Relaxed structures: W3MoS7Se

In W3MoS7Se, every W atom was replaced by Nb or Ta. Each began in the structure of W3MoS7Se, and the atoms and the lattice relaxed within its symmetry.

Nb3MoS7Se (P3m1), relaxed in r2SCAN+D3(BJ) (VASP):
{"group": "P3m1", "cell": {"a": 3.308, "c": 24.508}, "sites": [["Mo", "1c", "2/3", "1/3", 0.3705], ["Nb", "1b", "1/3", "2/3", 0.1243], ["Nb", "1b", "1/3", "2/3", 0.6271], ["Nb", "1c", "2/3", "1/3", 0.8757], ["S", "1b", "1/3", "2/3", 0.3098], ["S", "1b", "1/3", "2/3", 0.8122], ["S", "1b", "1/3", "2/3", 0.9393], ["S", "1c", "2/3", "1/3", 0.0609], ["S", "1c", "2/3", "1/3", 0.1879], ["S", "1c", "2/3", "1/3", 0.5633], ["S", "1c", "2/3", "1/3", 0.6904], ["Se", "1b", "1/3", "2/3", 0.4386]]}

Ta3MoS7Se (P3m1), relaxed in r2SCAN+D3(BJ) (VASP):
{"group": "P3m1", "cell": {"a": 3.302, "c": 24.683}, "sites": [["Mo", "1c", "2/3", "1/3", 0.3706], ["S", "1b", "1/3", "2/3", 0.3102], ["S", "1b", "1/3", "2/3", 0.8125], ["S", "1b", "1/3", "2/3", 0.9388], ["S", "1c", "2/3", "1/3", 0.0616], ["S", "1c", "2/3", "1/3", 0.1878], ["S", "1c", "2/3", "1/3", 0.5635], ["S", "1c", "2/3", "1/3", 0.6897], ["Se", "1b", "1/3", "2/3", 0.4383], ["Ta", "1b", "1/3", "2/3", 0.1246], ["Ta", "1b", "1/3", "2/3", 0.6268], ["Ta", "1c", "2/3", "1/3", 0.8757]]}

Ta3MoS7Se (P3m1), relaxed in PBE+D3(BJ) (GPAW):
{"group": "P3m1", "cell": {"a": 3.281, "c": 24.145}, "sites": [["Mo", "1c", "2/3", "1/3", 0.3705], ["S", "1b", "1/3", "2/3", 0.3084], ["S", "1b", "1/3", "2/3", 0.8105], ["S", "1b", "1/3", "2/3", 0.9409], ["S", "1c", "2/3", "1/3", 0.0595], ["S", "1c", "2/3", "1/3", 0.19], ["S", "1c", "2/3", "1/3", 0.5612], ["S", "1c", "2/3", "1/3", 0.6917], ["Se", "1b", "1/3", "2/3", 0.4404], ["Ta", "1b", "1/3", "2/3", 0.1246], ["Ta", "1b", "1/3", "2/3", 0.6266], ["Ta", "1c", "2/3", "1/3", 0.8757]]}
